Relaxed structures: Pd10Au2In3Bi

In Pd10Au2In3Bi, every Pd atom was replaced by Co, Ni, Cu or Ag. Each began in the structure of Pd10Au2In3Bi, and the atoms and the lattice relaxed within its symmetry.

Co10Au2In3Bi (Pmmm), spin-polarized, unstable to distortion according to a learned potential, relaxed in PBEsol (VASP):
{"group": "Pmmm", "cell": {"a": 5.526, "b": 5.615, "c": 7.012}, "sites": [["Au", "1c", 0, 0, 0.5], ["Au", "1f", 0.5, 0.5, 0], ["Bi", "1b", 0.5, 0, 0], ["Co", "8A", 0.2485, 0.2528, 0.2524], ["Co", "1a", 0, 0, 0], ["Co", "1h", 0.5, 0.5, 0.5], ["In", "1d", 0.5, 0, 0.5], ["In", "1e", 0, 0.5, 0], ["In", "1g", 0, 0.5, 0.5]]}

Ni10Au2In3Bi (Pmmm), relaxed in PBEsol (VASP):
{"group": "Pmmm", "cell": {"a": 5.458, "b": 5.557, "c": 7.202}, "sites": [["Au", "1c", 0, 0, 0.5], ["Au", "1f", 0.5, 0.5, 0], ["Bi", "1b", 0.5, 0, 0], ["In", "1d", 0.5, 0, 0.5], ["In", "1e", 0, 0.5, 0], ["In", "1g", 0, 0.5, 0.5], ["Ni", "8A", 0.2487, 0.2536, 0.2526], ["Ni", "1a", 0, 0, 0], ["Ni", "1h", 0.5, 0.5, 0.5]]}

Cu10Au2In3Bi (Pmmm), unstable to distortion according to a learned potential, relaxed in PBEsol (VASP):
{"group": "Pmmm", "cell": {"a": 5.61, "b": 5.709, "c": 7.444}, "sites": [["Au", "1c", 0, 0, 0.5], ["Au", "1f", 0.5, 0.5, 0], ["Bi", "1b", 0.5, 0, 0], ["Cu", "8A", 0.2457, 0.259, 0.2554], ["Cu", "1a", 0, 0, 0], ["Cu", "1h", 0.5, 0.5, 0.5], ["In", "1d", 0.5, 0, 0.5], ["In", "1e", 0, 0.5, 0], ["In", "1g", 0, 0.5, 0.5]]}

Ag10Au2In3Bi (Pmmm), relaxed in PBEsol (VASP):
{"group": "Pmmm", "cell": {"a": 5.877, "b": 5.909, "c": 8.406}, "sites": [["Ag", "8A", 0.246, 0.2546, 0.2551], ["Ag", "1a", 0, 0, 0], ["Ag", "1h", 0.5, 0.5, 0.5], ["Au", "1c", 0, 0, 0.5], ["Au", "1f", 0.5, 0.5, 0], ["Bi", "1b", 0.5, 0, 0], ["In", "1d", 0.5, 0, 0.5], ["In", "1e", 0, 0.5, 0], ["In", "1g", 0, 0.5, 0.5]]}

Cu10Au2In3Bi (Pmmm), held on the lattice of Pd10Au2In3Bi, relaxed in r2SCAN (VASP):
{"group": "Pmmm", "cell": {"a": 5.785, "b": 5.837, "c": 7.903}, "sites": [["Au", "1c", 0, 0, 0.5], ["Au", "1f", 0.5, 0.5, 0], ["Bi", "1b", 0.5, 0, 0], ["Cu", "8A", 0.2471, 0.2645, 0.257], ["Cu", "1a", 0, 0, 0], ["Cu", "1h", 0.5, 0.5, 0.5], ["In", "1d", 0.5, 0, 0.5], ["In", "1e", 0, 0.5, 0], ["In", "1g", 0, 0.5, 0.5]]}

Cu10Au2In3Bi (Pmmm), held on the lattice of Pd10Au2In3Bi, relaxed in PBEsol (VASP):
{"group": "Pmmm", "cell": {"a": 5.734, "b": 5.781, "c": 7.835}, "sites": [["Au", "1c", 0, 0, 0.5], ["Au", "1f", 0.5, 0.5, 0], ["Bi", "1b", 0.5, 0, 0], ["Cu", "8A", 0.2457, 0.2633, 0.2566], ["Cu", "1a", 0, 0, 0], ["Cu", "1h", 0.5, 0.5, 0.5], ["In", "1d", 0.5, 0, 0.5], ["In", "1e", 0, 0.5, 0], ["In", "1g", 0, 0.5, 0.5]]}
